HgSn2ZnSe4 (P4/nmm)

This crystal was modelled from CdSn2ZnO4 (P4/nmm; itself made from SnO by substitution) by replacing Cd by Mg, then replacing Mg by Hg, then replacing O by Se.

How was it computed?
The DFT code relaxed the cell in rVV10, with the DFT code's soft PAW datasets, plane waves to 420 eV, Gaussian smearing of 0.1 eV. That geometry also served for r2SCAN.

Computing times, on virtual CPUs of a shared Intel Xeon (Granite Rapids) server
Method | k-points | One run
rVV10 | 6×6×2 | 2.2 min on 2 CPUs
r2SCAN | 6×6×2 | 60 s on 2 CPUs
One run is the wall time to compute the 16-atom cell from scratch, at fixed geometry with those k-points, plus any analysis of its bands, orbitals and charges, which differs between methods.

An atom moved by 1.0 Å as the cell relaxed, so its bonds may not be those that it was built with. The cell's proportions changed by 43% as it relaxed. A machine-learned potential finds that this structure, once disturbed, distorts and gains at least 212 meV per atom. The density of states is a broadened average over interpolated bands, and can be 20% or more from the value at the Fermi level itself. The orbitals' densities at the program's own Fermi level add up to more than the rVV10 density of states. Two such values in three are over 10% too low, and some by half. The geometry comes from the rVV10 functional, which tends to make lattice constants too large, by up to about 3%.

Where are the atoms?
The crystal is tetragonal (P4/nmm). Its primitive cell in POSCAR format:
HgSn2ZnSe4
1.0
5.2882 0 0
0 5.2882 0
0 0 16.1503
Se Zn Hg Sn
8 2 2 4
Direct
0.5 0.5 0.6187
0 0 0.6187
0.5 0.5 0.8888
0 0 0.8888
0.5 0.5 0.1112
0 0 0.1112
0.5 0.5 0.3813
0 0 0.3813
0 0.5 0.8794
0.5 0 0.1206
0 0.5 0.4201
0.5 0 0.5799
0 0.5 0.6959
0.5 0 0.8119
0 0.5 0.1881
0.5 0 0.3041

What does the calculation predict?
Method | Formation energy (eV/atom) | Volume per atom (Å³) | Density of states within 0.4 eV of E_F (states/eV per atom)
rVV10 | −0.141 | 28.23 | 0.33
r2SCAN | n/a | n/a | 0.27

It has no band gap in rVV10, and the states at the Fermi level are mainly Se p.